Trigonal Mo2TiS5Se from first principles

This crystal was modelled from Mo2ReS5Se (P3m1; itself made from MoS2 by substitution) by replacing Re by Ti.

Method
PBE+D3(BJ): plane-wave DFT (GPAW), gave the structure

Computing times, on virtual CPUs of a shared server
Method | k-points | One run
PBE+D3(BJ) (GPAW) | 12×12×2 | 2.2 min on 4 CPUs
One run is the wall time to compute the 9-atom cell from scratch, at fixed geometry with those k-points, plus any analysis of its bands, orbitals and charges, which differs between methods.

The density of states is a broadened average over interpolated bands, and can be 20% or more from the value at the Fermi level itself. The formation energy's elemental references include the S8 molecule.

Properties
Property | PBE+D3(BJ)
Formation energy (eV/atom) | −1.044
Volume per atom (Å³) | 17.71
Density of states at E_F (states/eV per atom) | 0.20

It has no band gap in PBE+D3(BJ), and the states at the Fermi level are mainly Ti d and S p.

Structure
The crystal is trigonal (P3m1). Its primitive cell in JSON:
{"lattice_angstrom": [[2.7892, 0.0, -1.6103], [-2.7892, 0.0, -1.6103], [0.0, 17.7414, 0.0]], "species": ["S", "S", "S", "S", "S", "Se", "Mo", "Mo", "Ti"], "fractional": [[0.0, 0.0, 0.5787], [0.0, 0.0, 0.7509], [0.6667, 0.3333, 0.0916], [0.3333, 0.6667, 0.2466], [0.3333, 0.6667, 0.42], [0.6667, 0.3333, 0.9098], [0.0, 0.0, 0.0062], [0.6667, 0.3333, 0.3332], [0.3333, 0.6667, 0.6649]]}